Relaxed structures: In7AsSb6

One point defect at a time was put into In7AsSb6: In vacancy (site 7 of 7); Sb vacancy (site 4 of 6); Sb vacancy (site 5 of 6). The perfect cell has 42 atoms. Its lattice was held, and the atoms relaxed.

A neutral In vacancy (site 7 of 7) in In7AsSb6 (R3m), 42-atom cell, relaxed in r2SCAN:
41
Lattice="-6.8904 -3.9782 0 0 -7.9564 0 2.2968 1.3261 26.2398" pbc="T T T"
In -4.596 -8.033 0.328
In -6.828 -3.942 0.324
In -2.364 -3.942 0.328
As -2.299 -6.632 0.984
As -0.003 -2.653 0.984
As -4.598 -2.654 1.27
In -2.295 -6.633 3.67
In -0.001 -2.649 3.67
Sb 0.289 -5.467 4.386
Sb -4.59 -4.972 4.386
Sb -2.589 -1.495 4.388
In -4.593 -5.293 7.208
In 0.01 -5.309 7.208
In -2.305 -1.331 7.21
Sb -4.593 -7.952 8.256
Sb -2.293 -3.98 8.256
Sb -0.001 -0.001 8.256
In -4.593 -7.943 11.098
In -2.285 -3.985 11.098
In -0.008 -0.005 11.099
Sb -2.296 -6.631 12.118
Sb -4.591 -2.651 12.087
Sb 0 -2.651 12.118
In -4.59 -2.65 14.943
In -2.296 -6.631 14.967
In 0 -2.651 14.967
Sb -4.593 -5.299 15.957
Sb 0.005 -5.306 15.957
Sb -2.299 -1.328 15.966
In -4.593 -5.3 18.814
In 0.004 -5.306 18.814
In -2.3 -1.328 18.827
Sb -4.597 -7.951 19.813
Sb -2.294 -3.984 19.813
Sb 0.002 0.001 19.814
In -4.598 -7.954 22.681
In -2.297 -3.983 22.681
In 0.001 0 22.682
Sb -2.299 -6.641 23.666
Sb -4.586 -2.648 23.662
Sb -0.01 -2.648 23.666

A neutral In vacancy (site 7 of 7) in In7AsSb6 (R3m), 42-atom cell, relaxed in PBEsol:
41
Lattice="-6.8527 -3.9564 0 0 -7.9128 0 2.2842 1.3188 26.0953" pbc="T T T"
In -4.571 -8.002 0.377
In -6.78 -3.914 0.375
In -2.363 -3.914 0.377
As -2.287 -6.596 0.998
As -0.003 -2.639 0.998
As -4.572 -2.639 1.408
In -2.283 -6.596 3.678
In -0.001 -2.635 3.678
Sb 0.371 -5.486 4.299
Sb -4.565 -4.848 4.299
Sb -2.659 -1.535 4.3
In -4.568 -5.252 7.112
In 0.02 -5.286 7.112
In -2.303 -1.33 7.113
Sb -4.568 -7.899 8.171
Sb -2.272 -3.963 8.171
Sb -0.011 -0.006 8.171
In -4.569 -7.898 11.004
In -2.272 -3.965 11.004
In -0.013 -0.007 11.004
Sb -2.285 -6.595 12.034
Sb -4.568 -2.637 11.995
Sb -0.001 -2.637 12.034
In -4.565 -2.636 14.844
In -2.283 -6.596 14.875
In -0.001 -2.636 14.875
Sb -4.568 -5.269 15.868
Sb 0.006 -5.277 15.868
Sb -2.288 -1.321 15.879
In -4.567 -5.272 18.715
In 0.004 -5.276 18.715
In -2.285 -1.319 18.731
Sb -4.572 -7.908 19.724
Sb -2.282 -3.962 19.724
Sb 0.005 0.003 19.724
In -4.573 -7.909 22.581
In -2.284 -3.962 22.581
In 0.004 0.002 22.582
Sb -2.285 -6.607 23.578
Sb -4.557 -2.631 23.576
Sb -0.011 -2.631 23.578

A neutral Sb vacancy (site 4 of 6) in In7AsSb6 (R3m), 42-atom cell, relaxed in r2SCAN:
41
Lattice="-6.8904 -3.9782 0 0 -7.9564 0 2.2968 1.3261 26.2398" pbc="T T T"
In -4.594 -7.96 0.183
In -2.3 -3.977 0.183
In 0.003 0.002 0.167
As -2.296 -6.632 0.954
As -4.595 -2.653 0.977
As -0.001 -2.651 0.954
In -2.297 -6.632 3.63
In -0.001 -2.651 3.63
In -4.597 -2.654 3.664
Sb -4.594 -5.32 4.646
Sb -0.014 -5.297 4.646
Sb -2.287 -1.321 4.645
In -4.595 -5.3 7.512
In 0.003 -5.307 7.512
In -2.305 -1.331 7.509
Sb -4.595 -7.988 8.535
Sb -2.325 -3.964 8.535
Sb 0.023 0.013 8.531
In -4.59 -8.304 11.427
In -2.596 -3.801 11.427
In 0.288 0.167 11.422
Sb -2.298 -6.627 12.126
Sb 0.002 -2.655 12.126
In -4.59 -2.65 14.429
In -2.294 -6.628 14.94
In 0.003 -2.65 14.94
Sb 0.08 -5.347 15.794
Sb -4.59 -5.214 15.794
Sb -2.37 -1.368 15.795
In 0.051 -5.331 18.662
In -4.592 -5.247 18.662
In -2.344 -1.353 18.663
Sb -4.592 -7.919 19.667
Sb -2.264 -3.996 19.667
Sb -0.029 -0.017 19.667
In -4.594 -7.947 22.535
In -2.288 -3.983 22.535
In -0.008 -0.004 22.534
Sb -2.296 -6.631 23.545
Sb -4.594 -2.652 23.52
Sb -0.001 -2.651 23.545

A neutral Sb vacancy (site 4 of 6) in In7AsSb6 (R3m), 42-atom cell, relaxed in PBEsol:
41
Lattice="-6.8527 -3.9564 0 0 -7.9128 0 2.2842 1.3188 26.0953" pbc="T T T"
In -4.568 -7.916 0.187
In -2.287 -3.954 0.187
In 0.005 0.003 0.164
As -2.281 -6.595 0.959
As -4.569 -2.638 0.986
As 0 -2.634 0.959
In -2.282 -6.595 3.63
In 0 -2.635 3.63
In -4.571 -2.639 3.669
Sb -4.567 -5.293 4.656
Sb -0.015 -5.265 4.656
Sb -2.272 -1.312 4.655
In -4.57 -5.266 7.515
In 0.007 -5.281 7.515
In -2.295 -1.325 7.512
Sb -4.569 -7.943 8.549
Sb -2.311 -3.942 8.549
Sb 0.023 0.013 8.55
In -4.564 -8.298 11.434
In -2.616 -3.76 11.434
In 0.324 0.187 11.435
Sb -2.286 -6.589 12.062
Sb 0.003 -2.641 12.062
In -4.57 -2.638 14.073
In -2.284 -6.594 14.866
In 0 -2.638 14.866
Sb 0.13 -5.35 15.654
Sb -4.568 -5.125 15.654
Sb -2.414 -1.394 15.653
In 0.063 -5.311 18.508
In -4.568 -5.203 18.508
In -2.346 -1.355 18.508
Sb -4.568 -7.865 19.53
Sb -2.243 -3.98 19.53
Sb -0.04 -0.023 19.53
In -4.568 -7.9 22.387
In -2.273 -3.963 22.387
In -0.01 -0.006 22.386
Sb -2.283 -6.595 23.411
Sb -4.568 -2.637 23.377
Sb -0.001 -2.636 23.411

A neutral Sb vacancy (site 5 of 6) in In7AsSb6 (R3m), 42-atom cell, relaxed in r2SCAN:
41
Lattice="-6.8904 -3.9782 0 0 -7.9564 0 2.2968 1.3261 26.2398" pbc="T T T"
In -4.595 -7.956 0.236
In 0 -0.002 0.236
In -2.301 -3.981 0.262
As -4.609 -10.601 1.029
As -2.298 -6.647 1.029
As 0.009 -2.647 1.026
In -2.298 -6.626 3.711
In -4.591 -2.655 3.711
In -0.015 -2.661 3.707
Sb -4.575 -5.293 4.725
Sb -0.03 -5.291 4.739
Sb -2.3 -1.358 4.739
In -4.327 -5.15 7.611
In -0.295 -5.128 7.628
In -2.292 -1.67 7.628
Sb -4.591 -7.963 8.331
Sb -0.005 -7.951 8.331
In -2.287 -3.973 10.588
In -4.587 -7.952 11.145
In 0.007 0.003 11.145
Sb -2.291 -6.529 11.985
Sb -4.502 -2.698 11.985
Sb -0.077 -2.696 11.989
In -2.293 -6.569 14.852
In -4.538 -2.68 14.852
In -0.047 -2.679 14.856
Sb -2.294 -9.242 15.86
Sb -4.621 -5.32 15.861
Sb 0.037 -5.322 15.86
In -2.297 -9.27 18.728
In -4.601 -5.309 18.727
In 0.011 -5.31 18.728
Sb -4.594 -7.955 19.742
Sb -2.295 -3.977 19.712
Sb 0.001 -0.001 19.742
In -4.597 -7.956 22.608
In -2.295 -3.977 22.584
In -0.001 -0.003 22.608
Sb -2.298 -6.627 23.596
Sb -4.591 -2.655 23.596
Sb -0.004 -2.654 23.613

A neutral Sb vacancy (site 5 of 6) in In7AsSb6 (R3m), 42-atom cell, relaxed in PBEsol:
41
Lattice="-6.8527 -3.9564 0 0 -7.9128 0 2.2842 1.3188 26.0953" pbc="T T T"
In -4.568 -7.91 0.258
In -2.286 -3.957 0.288
In 0.003 -0.001 0.258
As -4.582 -10.54 1.054
As -2.282 -6.611 1.054
As 0.013 -2.63 1.053
In -2.286 -6.581 3.732
In -4.558 -2.645 3.732
In -0.016 -2.647 3.731
Sb -4.549 -5.264 4.768
Sb -0.025 -5.263 4.769
Sb -2.286 -1.346 4.769
In -4.254 -5.094 7.647
In -0.323 -5.085 7.648
In -2.281 -1.694 7.648
Sb -4.566 -7.916 8.287
Sb -0.002 -7.909 8.287
In -2.286 -3.957 10.269
In -4.569 -7.913 11.091
In 0 0 11.091
Sb -2.285 -6.438 11.869
Sb -4.433 -2.716 11.869
Sb -0.135 -2.716 11.868
In -2.283 -6.519 14.722
In -4.503 -2.674 14.722
In -0.063 -2.674 14.722
Sb -2.284 -9.182 15.746
Sb -4.61 -5.299 15.746
Sb 0.044 -5.3 15.746
In -2.284 -9.216 18.602
In -4.58 -5.282 18.601
In 0.013 -5.283 18.602
Sb -4.569 -7.911 19.63
Sb -2.284 -3.956 19.589
Sb 0.001 -0.001 19.63
In -4.57 -7.911 22.487
In -2.279 -3.954 22.454
In 0.001 -0.003 22.487
Sb -2.284 -6.587 23.479
Sb -4.562 -2.64 23.479
Sb -0.003 -2.639 23.498
